Relaxed structures: Rh6PbGe

One point defect at a time was put into Rh6PbGe: Rh vacancy (site 1 of 2); Rh vacancy (site 2 of 2). The perfect cell has 24 atoms. Its lattice was held, and the atoms relaxed.

A neutral Rh vacancy (site 1 of 2) in Rh6PbGe (P-6m2), 24-atom cell, relaxed in PBE (VASP):
23
Lattice="2.816 -4.8774 -4.4543 -5.6319 0 -4.4543 2.816 4.8774 -4.4543" pbc="T T T"
Ge -2.774 1.583 -8.958
Ge -0.004 -3.25 -8.909
Rh -1.374 -0.813 -8.873
Rh 1.293 -0.792 -8.912
Rh 4.268 -0.711 -8.928
Rh -0.066 1.536 -8.889
Ge 2.874 1.611 -8.859
Rh -1.372 -4.064 -6.656
Rh 1.425 -4.014 -6.71
Pb -2.873 -1.749 -6.66
Pb 2.894 -1.515 -6.702
Rh -1.444 0.773 -6.653
Rh 1.414 0.807 -6.677
Rh -2.799 3.22 -6.707
Pb 0.007 3.248 -6.681
Rh 0.014 -1.627 -6.637
Rh 2.833 -3.281 -4.49
Rh 1.344 -0.776 -4.454
Rh -4.299 -0.724 -4.451
Rh -0.004 1.579 -4.462
Rh -1.369 -0.786 -4.447
Rh 1.416 0.801 -2.271
Rh 0.008 -1.628 -2.231

A neutral Rh vacancy (site 2 of 2) in Rh6PbGe (P-6m2), 24-atom cell, relaxed in PBE (VASP):
23
Lattice="2.816 -4.8774 -4.4543 -5.6319 0 -4.4543 2.816 4.8774 -4.4543" pbc="T T T"
Rh -0.038 -1.617 -11.133
Rh 1.384 0.819 -11.109
Rh -2.788 -3.33 -8.946
Ge -0.095 -3.263 -8.907
Rh -1.285 -0.837 -8.942
Rh 0.082 1.532 -8.875
Pb 2.736 -1.57 -6.871
Rh 1.374 -4.045 -6.681
Pb -2.799 -1.636 -6.681
Rh -0.017 -1.608 -6.708
Rh -1.444 0.826 -6.718
Rh 1.381 0.841 -6.684
Rh 4.195 0.837 -6.645
Pb -0.088 3.293 -6.491
Ge -0.038 -3.164 -4.456
Rh 1.426 -0.867 -4.482
Ge 2.775 1.65 -4.454
Rh 1.572 4.111 -4.464
Rh -4.168 -0.802 -4.426
Rh -1.326 -0.798 -4.417
Rh 0.042 1.46 -4.445
Rh 0.008 -1.603 -2.221
Rh 1.392 0.795 -2.234
